Crystal record: Sr2IrVO6 (I4/m)

Sr2IrVO6 was modelled from Sr2IrNiO6 (I4/m) by replacing Ni by V.

The geometry is from PBE (GPAW, 800 eV cutoff) under symmetry constraints. Single-point runs followed with revTPSS (VASP). Values from the machine-learned potential PET-OMat-S follow a separate relaxation.

Computing times, on virtual CPUs of a shared server
Method | k-points | One run
PBE (GPAW) | 8×8×8 | 3.3 min on 8 CPUs
revTPSS (VASP) | 8×8×8 | not given
PET-OMat-S | n/a | under 1 s on 1 CPU
One run is the wall time to compute the 10-atom cell from scratch, at fixed geometry with those k-points, plus any analysis of its bands, orbitals and charges, which differs between methods.

Spin-orbit coupling is left out of the properties listed below, though the crystal holds Ir.

Property | Method and value
Band gap (eV) | PBE gives 0.19, revTPSS gives 0.27
Formation energy (eV/atom) | PBE gives −2.169
Volume per atom (Å³) | PBE gives 12.04, PET-OMat-S gives 12.16

The PBE gap is so narrow that the bands may be crossed or inverted.

At 0 K, PET-OMat-S finds it unstable against strain.

The crystal is tetragonal (I4/m). Its primitive cell in JSON:
{"lattice_angstrom": [[-2.7606, 2.7606, 3.9484], [2.7606, -2.7606, 3.9484], [2.7606, 2.7606, -3.9484]], "species": ["O", "O", "O", "O", "O", "O", "V", "Sr", "Sr", "Ir"], "fractional": [[0.2436, 0.2436, 0.0], [0.7564, 0.7564, 0.0], [0.2108, 0.2749, 0.4857], [0.7892, 0.7251, 0.5143], [0.2749, 0.7892, 0.0641], [0.7251, 0.2108, 0.9359], [0.0, 0.0, 0.0], [0.25, 0.75, 0.5], [0.75, 0.25, 0.5], [0.5, 0.5, 0.0]]}